Relaxed structures: Mg4SiGeO8

Biaxial strain was applied to Mg4SiGeO8 in the (001) plane. Positive strain is tensile. The atoms and the rest of the lattice relaxed, so that the only stress is the imposed one.

Mg4SiGeO8 (F-43m), -1.5% biaxial strain in the (001) plane, relaxed in HSE06 (VASP):
{"group": "I-4m2", "cell": {"a": 5.679, "c": 8.246}, "sites": [["Ge", "2a", 0, 0, 0], ["Mg", "8i", 0, 0.2495, 0.6255], ["O", "8i", 0, 0.2497, 0.8737], ["O", "8i", 0, 0.2634, 0.3693], ["Si", "2c", 0, 0.5, 0.25]]}

Mg4SiGeO8 (F-43m), -1.5% biaxial strain in the (001) plane, relaxed in PBEsol (VASP):
{"group": "I-4m2", "cell": {"a": 5.691, "c": 8.265}, "sites": [["Ge", "2a", 0, 0, 0], ["Mg", "8i", 0, 0.2493, 0.6253], ["O", "8i", 0, 0.2505, 0.8729], ["O", "8i", 0, 0.2627, 0.37], ["Si", "2c", 0, 0.5, 0.25]]}

Mg4SiGeO8 (F-43m), -1.5% biaxial strain in the (001) plane, relaxed in r2SCAN (VASP):
{"group": "I-4m2", "cell": {"a": 5.677, "c": 8.241}, "sites": [["Ge", "2a", 0, 0, 0], ["Mg", "8i", 0, 0.2493, 0.6254], ["O", "8i", 0, 0.2507, 0.873], ["O", "8i", 0, 0.263, 0.3697], ["Si", "2c", 0, 0.5, 0.25]]}

Mg4SiGeO8 (F-43m), -0.75% biaxial strain in the (001) plane, relaxed in HSE06 (VASP):
{"group": "I-4m2", "cell": {"a": 5.722, "c": 8.199}, "sites": [["Ge", "2a", 0, 0, 0], ["Mg", "8i", 0, 0.2498, 0.6253], ["O", "8i", 0, 0.25, 0.8743], ["O", "8i", 0, 0.2633, 0.3688], ["Si", "2c", 0, 0.5, 0.25]]}

Mg4SiGeO8 (F-43m), -0.75% biaxial strain in the (001) plane, relaxed in PBEsol (VASP):
{"group": "I-4m2", "cell": {"a": 5.735, "c": 8.218}, "sites": [["Ge", "2a", 0, 0, 0], ["Mg", "8i", 0, 0.2495, 0.6251], ["O", "8i", 0, 0.2509, 0.8736], ["O", "8i", 0, 0.2625, 0.3694], ["Si", "2c", 0, 0.5, 0.25]]}

Mg4SiGeO8 (F-43m), -0.75% biaxial strain in the (001) plane, relaxed in r2SCAN (VASP):
{"group": "I-4m2", "cell": {"a": 5.72, "c": 8.195}, "sites": [["Ge", "2a", 0, 0, 0], ["Mg", "8i", 0, 0.2496, 0.6252], ["O", "8i", 0, 0.2511, 0.8737], ["O", "8i", 0, 0.2628, 0.3692], ["Si", "2c", 0, 0.5, 0.25]]}

Mg4SiGeO8 (F-43m), +0.75% biaxial strain in the (001) plane, relaxed in HSE06 (VASP):
{"group": "I-4m2", "cell": {"a": 5.809, "c": 8.108}, "sites": [["Ge", "2a", 0, 0, 0], ["Mg", "8i", 0, 0.2505, 0.6248], ["O", "8i", 0, 0.2504, 0.8754], ["O", "8i", 0, 0.2634, 0.3679], ["Si", "2c", 0, 0.5, 0.25]]}

Mg4SiGeO8 (F-43m), +0.75% biaxial strain in the (001) plane, relaxed in PBEsol (VASP):
{"group": "I-4m2", "cell": {"a": 5.821, "c": 8.126}, "sites": [["Ge", "2a", 0, 0, 0], ["Mg", "8i", 0, 0.2502, 0.6247], ["O", "8i", 0, 0.2517, 0.875], ["O", "8i", 0, 0.2622, 0.3683], ["Si", "2c", 0, 0.5, 0.25]]}

Mg4SiGeO8 (F-43m), +0.75% biaxial strain in the (001) plane, relaxed in r2SCAN (VASP):
{"group": "I-4m2", "cell": {"a": 5.806, "c": 8.105}, "sites": [["Ge", "2a", 0, 0, 0], ["Mg", "8i", 0, 0.2503, 0.6248], ["O", "8i", 0, 0.2516, 0.8749], ["O", "8i", 0, 0.2627, 0.3681], ["Si", "2c", 0, 0.5, 0.25]]}

Mg4SiGeO8 (F-43m), +1.5% biaxial strain in the (001) plane, relaxed in HSE06 (VASP):
{"group": "I-4m2", "cell": {"a": 5.852, "c": 8.062}, "sites": [["Ge", "2a", 0, 0, 0], ["Mg", "8i", 0, 0.2509, 0.6246], ["O", "8i", 0, 0.2506, 0.876], ["O", "8i", 0, 0.2635, 0.3674], ["Si", "2c", 0, 0.5, 0.25]]}

Mg4SiGeO8 (F-43m), +1.5% biaxial strain in the (001) plane, relaxed in PBEsol (VASP):
{"group": "I-4m2", "cell": {"a": 5.865, "c": 8.08}, "sites": [["Ge", "2a", 0, 0, 0], ["Mg", "8i", 0, 0.2505, 0.6245], ["O", "8i", 0, 0.2519, 0.8757], ["O", "8i", 0, 0.2622, 0.3677], ["Si", "2c", 0, 0.5, 0.25]]}

Mg4SiGeO8 (F-43m), +1.5% biaxial strain in the (001) plane, relaxed in r2SCAN (VASP):
{"group": "I-4m2", "cell": {"a": 5.849, "c": 8.062}, "sites": [["Ge", "2a", 0, 0, 0], ["Mg", "8i", 0, 0.2507, 0.6245], ["O", "8i", 0, 0.2518, 0.8755], ["O", "8i", 0, 0.2628, 0.3676], ["Si", "2c", 0, 0.5, 0.25]]}

Mg4SiGeO8 (F-43m), +1.5% biaxial strain in the (001) plane, other dimensions held, relaxed in HSE06 (VASP):
{"group": "I-4m2", "cell": {"a": 5.852, "c": 8.153}, "sites": [["Ge", "2a", 0, 0, 0], ["Mg", "8i", 0, 0.2508, 0.6249], ["O", "8i", 0, 0.2498, 0.8756], ["O", "8i", 0, 0.2642, 0.3676], ["Si", "2c", 0, 0.5, 0.25]]}

Mg4SiGeO8 (F-43m), +1.5% biaxial strain in the (001) plane, other dimensions held, relaxed in PBEsol (VASP):
{"group": "I-4m2", "cell": {"a": 5.865, "c": 8.172}, "sites": [["Ge", "2a", 0, 0, 0], ["Mg", "8i", 0, 0.2504, 0.6247], ["O", "8i", 0, 0.2511, 0.8752], ["O", "8i", 0, 0.263, 0.368], ["Si", "2c", 0, 0.5, 0.25]]}

Mg4SiGeO8 (F-43m), +1.5% biaxial strain in the (001) plane, other dimensions held, relaxed in r2SCAN (VASP):
{"group": "I-4m2", "cell": {"a": 5.849, "c": 8.15}, "sites": [["Ge", "2a", 0, 0, 0], ["Mg", "8i", 0, 0.2506, 0.6248], ["O", "8i", 0, 0.2511, 0.8751], ["O", "8i", 0, 0.2635, 0.3679], ["Si", "2c", 0, 0.5, 0.25]]}
